Relaxed structures: Cd6S4SeTe

One point defect at a time was put into Cd6S4SeTe: Cd vacancy (site 1 of 6); Cd vacancy (site 4 of 6). The perfect cell has 36 atoms. Its lattice was held, and the atoms relaxed.

A neutral Cd vacancy (site 1 of 6) in Cd6S4SeTe (P3m1), 36-atom cell, spin-polarized, relaxed in r2SCAN:
{"group": "P31m", "cell": {"a": 7.394, "c": 20.885}, "sites": [["Cd", "1a", 0, 0, 0.1555], ["Cd", "1a", 0, 0, 0.5134], ["Cd", "2b", "1/3", "2/3", 0.1553], ["Cd", "2b", "1/3", "2/3", 0.5176], ["Cd", "2b", "1/3", "2/3", 0.8422], ["Cd", "3c", 0, 0.3157, 0.6742], ["Cd", "3c", 0, 0.3326, 0.9947], ["Cd", "3c", 0, 0.3356, 0.3147], ["S", "1a", 0, 0, 0.0349], ["S", "2b", "1/3", "2/3", 0.0349], ["S", "3c", 0, 0.3311, 0.5495], ["S", "3c", 0, 0.3336, 0.1949], ["S", "3c", 0, 0.3419, 0.8749], ["Se", "1a", 0, 0, 0.7286], ["Se", "2b", "1/3", "2/3", 0.7118], ["Te", "1a", 0, 0, 0.3755], ["Te", "2b", "1/3", "2/3", 0.3779]]}

A neutral Cd vacancy (site 1 of 6) in Cd6S4SeTe (P3m1), 36-atom cell, spin-polarized, relaxed in PBEsol:
{"group": "P31m", "cell": {"a": 7.314, "c": 20.757}, "sites": [["Cd", "1a", 0, 0, 0.4866], ["Cd", "1a", 0, 0, 0.8452], ["Cd", "2b", "1/3", "2/3", 0.1561], ["Cd", "2b", "1/3", "2/3", 0.4823], ["Cd", "2b", "1/3", "2/3", 0.8454], ["Cd", "3c", 0, 0.6641, 0.6858], ["Cd", "3c", 0, 0.6672, 0.0067], ["Cd", "3c", 0, 0.6851, 0.3255], ["S", "1a", 0, 0, 0.9655], ["S", "2b", "1/3", "2/3", 0.9656], ["S", "3c", 0, 0.6635, 0.1261], ["S", "3c", 0, 0.6663, 0.8052], ["S", "3c", 0, 0.6692, 0.4498], ["Se", "1a", 0, 0, 0.2691], ["Se", "2b", "1/3", "2/3", 0.287], ["Te", "1a", 0, 0, 0.6241], ["Te", "2b", "1/3", "2/3", 0.6216]]}

A neutral Cd vacancy (site 4 of 6) in Cd6S4SeTe (P3m1), 36-atom cell, spin-polarized, relaxed in r2SCAN:
{"group": "P31m", "cell": {"a": 7.394, "c": 20.885}, "sites": [["Cd", "1a", 0, 0, 0.3158], ["Cd", "1a", 0, 0, 0.9977], ["Cd", "2b", "1/3", "2/3", 0.3152], ["Cd", "2b", "1/3", "2/3", 0.6759], ["Cd", "2b", "1/3", "2/3", 0.9959], ["Cd", "3c", 0, 0.6667, 0.1563], ["Cd", "3c", 0, 0.6687, 0.8359], ["Cd", "3c", 0, 0.6756, 0.523], ["S", "1a", 0, 0, 0.195], ["S", "1a", 0, 0, 0.5539], ["S", "1a", 0, 0, 0.8768], ["S", "2b", "1/3", "2/3", 0.1947], ["S", "2b", "1/3", "2/3", 0.5504], ["S", "2b", "1/3", "2/3", 0.8745], ["S", "3c", 0, 0.6658, 0.035], ["Se", "3c", 0, 0.6908, 0.7098], ["Te", "3c", 0, 0.666, 0.3786]]}

A neutral Cd vacancy (site 4 of 6) in Cd6S4SeTe (P3m1), 36-atom cell, spin-polarized, relaxed in PBEsol:
{"group": "P31m", "cell": {"a": 7.314, "c": 20.757}, "sites": [["Cd", "1a", 0, 0, 0.0026], ["Cd", "1a", 0, 0, 0.6845], ["Cd", "2b", "1/3", "2/3", 0.0046], ["Cd", "2b", "1/3", "2/3", 0.3237], ["Cd", "2b", "1/3", "2/3", 0.6844], ["Cd", "3c", 0, 0.3235, 0.4777], ["Cd", "3c", 0, 0.3311, 0.1651], ["Cd", "3c", 0, 0.3337, 0.8437], ["S", "1a", 0, 0, 0.1232], ["S", "1a", 0, 0, 0.4432], ["S", "1a", 0, 0, 0.8049], ["S", "2b", "1/3", "2/3", 0.126], ["S", "2b", "1/3", "2/3", 0.4491], ["S", "2b", "1/3", "2/3", 0.8046], ["S", "3c", 0, 0.3344, 0.9648], ["Se", "3c", 0, 0.303, 0.2909], ["Te", "3c", 0, 0.3333, 0.6205]]}
